Relaxed structures: CuAlO2

The amount of Pb in CuAlO2 was varied, by putting it in place of one Al atom in cells of 32 and 16 atoms. In each cell the atoms and the lattice relaxed.

CuAlO2 (P63/mmc), relaxed in SOGGA (VASP):
{"group": "P6_3/mmc", "cell": {"a": 2.843, "c": 11.275}, "sites": [["Al", "2a", 0, 0, 0], ["Cu", "2c", "1/3", "2/3", 0.25], ["O", "4f", "1/3", "2/3", 0.0857]]}

Pb substituting for Al in CuAlO2 (P63/mmc), 12.5% Pb, spin-polarized, relaxed in r2SCAN (VASP):
{"group": "P-3m1", "cell": {"a": 5.898, "c": 11.371}, "sites": [["Al", "1b", 0, 0, 0.5], ["Al", "3e", 0, 0.5, 0], ["Al", "3f", 0, 0.5, 0.5], ["Cu", "2d", "1/3", "2/3", 0.7481], ["Cu", "6i", 0.1782, 0.3564, 0.2549], ["O", "2d", "1/3", "2/3", 0.5834], ["O", "2d", "1/3", "2/3", 0.9123], ["O", "6i", 0.1668, 0.3335, 0.4182], ["O", "6i", 0.1893, 0.3787, 0.0917], ["Pb", "1a", 0, 0, 0]]}

Pb substituting for Al in CuAlO2 (P63/mmc), 12.5% Pb, spin-polarized, relaxed in PBEsol (Quantum ESPRESSO):
{"group": "P-3m1", "cell": {"a": 5.904, "c": 11.338}, "sites": [["Al", "1b", 0, 0, 0.5], ["Al", "3e", 0, 0.5, 0], ["Al", "3f", 0, 0.5, 0.5], ["Cu", "2d", "1/3", "2/3", 0.748], ["Cu", "6i", 0.1783, 0.3565, 0.2549], ["O", "2d", "1/3", "2/3", 0.5839], ["O", "2d", "1/3", "2/3", 0.9118], ["O", "6i", 0.1667, 0.3334, 0.4177], ["O", "6i", 0.189, 0.378, 0.0924], ["Pb", "1a", 0, 0, 0]]}

Pb substituting for Al in CuAlO2 (P63/mmc), 12.5% Pb, spin-polarized, relaxed in SOGGA (VASP):
{"group": "P-3m1", "cell": {"a": 5.891, "c": 11.331}, "sites": [["Al", "1b", 0, 0, 0.5], ["Al", "3e", 0, 0.5, 0], ["Al", "3f", 0, 0.5, 0.5], ["Cu", "2d", "1/3", "2/3", 0.748], ["Cu", "6i", 0.1784, 0.3567, 0.255], ["O", "2d", "1/3", "2/3", 0.584], ["O", "2d", "1/3", "2/3", 0.9118], ["O", "6i", 0.1667, 0.3334, 0.4177], ["O", "6i", 0.1892, 0.3784, 0.0927], ["Pb", "1a", 0, 0, 0]]}

Pb substituting for Al in CuAlO2 (P63/mmc), 12.5% Pb, spin-polarized, relaxed in LDA (VASP):
{"group": "P-3m1", "cell": {"a": 5.865, "c": 11.227}, "sites": [["Al", "1b", 0, 0, 0.5], ["Al", "3e", 0, 0.5, 0], ["Al", "3f", 0, 0.5, 0.5], ["Cu", "2d", "1/3", "2/3", 0.7479], ["Cu", "6i", 0.1795, 0.359, 0.2551], ["O", "2d", "1/3", "2/3", 0.5841], ["O", "2d", "1/3", "2/3", 0.9115], ["O", "6i", 0.1668, 0.3335, 0.4176], ["O", "6i", 0.1903, 0.3807, 0.093], ["Pb", "1a", 0, 0, 0]]}

Pb substituting for Al in CuAlO2 (P63/mmc), 25% Pb, relaxed in r2SCAN (VASP):
16
Lattice="2.9633 0 0 -1.4817 2.5663 0 0 0 23.4749" pbc="T T T"
Pb 0 0 0
O 0 1.711 1.557
Cu 0 1.711 3.346
O 0 1.711 5.219
Al 0 0 6.152
O 1.482 0.855 7.084
Cu 1.482 0.855 8.944
O 1.482 0.855 10.806
Al 0 0 11.737
O 0 1.711 12.669
Cu 0 1.711 14.531
O 0 1.711 16.391
Al 0 0 17.323
O 1.482 0.855 18.256
Cu 1.482 0.855 20.129
O 1.482 0.855 21.918

Pb substituting for Al in CuAlO2 (P63/mmc), 25% Pb, relaxed in PBEsol (Quantum ESPRESSO):
16
Lattice="2.9649 0 0 -1.4824 2.5676 0 0 0 23.3823" pbc="T T T"
Pb 0 0 0
O 0 1.712 1.548
Cu 0 1.712 3.328
O 0 1.712 5.189
Al 0 0 6.125
O 1.482 0.856 7.059
Cu 1.482 0.856 8.908
O 1.482 0.856 10.757
Al 0 0 11.691
O 0 1.712 12.625
Cu 0 1.712 14.474
O 0 1.712 16.323
Al 0 0 17.257
O 1.482 0.856 18.193
Cu 1.482 0.856 20.054
O 1.482 0.856 21.834

Pb substituting for Al in CuAlO2 (P63/mmc), 25% Pb, relaxed in SOGGA (VASP):
16
Lattice="2.9576 0 0 -1.4788 2.5613 0 0 0 23.3732" pbc="T T T"
Pb 0 0 0
O 0 1.708 1.552
Cu 0 1.708 3.331
O 0 1.708 5.19
Al 0 0 6.126
O 1.479 0.854 7.06
Cu 1.479 0.854 8.906
O 1.479 0.854 10.753
Al 0 0 11.687
O 0 1.708 12.62
Cu 0 1.708 14.467
O 0 1.708 16.314
Al 0 0 17.248
O 1.479 0.854 18.183
Cu 1.479 0.854 20.042
O 1.479 0.854 21.822

Pb substituting for Al in CuAlO2 (P63/mmc), 25% Pb, relaxed in LDA (VASP):
16
Lattice="2.9412 0 0 -1.4706 2.5471 0 0 0 23.1816" pbc="T T T"
Pb 0 0 0
O 0 1.698 1.547
Cu 0 1.698 3.31
O 0 1.698 5.151
Al 0 0 6.079
O 1.471 0.849 7.006
Cu 1.471 0.849 8.835
O 1.471 0.849 10.664
Al 0 0 11.591
O 0 1.698 12.518
Cu 0 1.698 14.347
O 0 1.698 16.176
Al 0 0 17.102
O 1.471 0.849 18.031
Cu 1.471 0.849 19.872
O 1.471 0.849 21.634
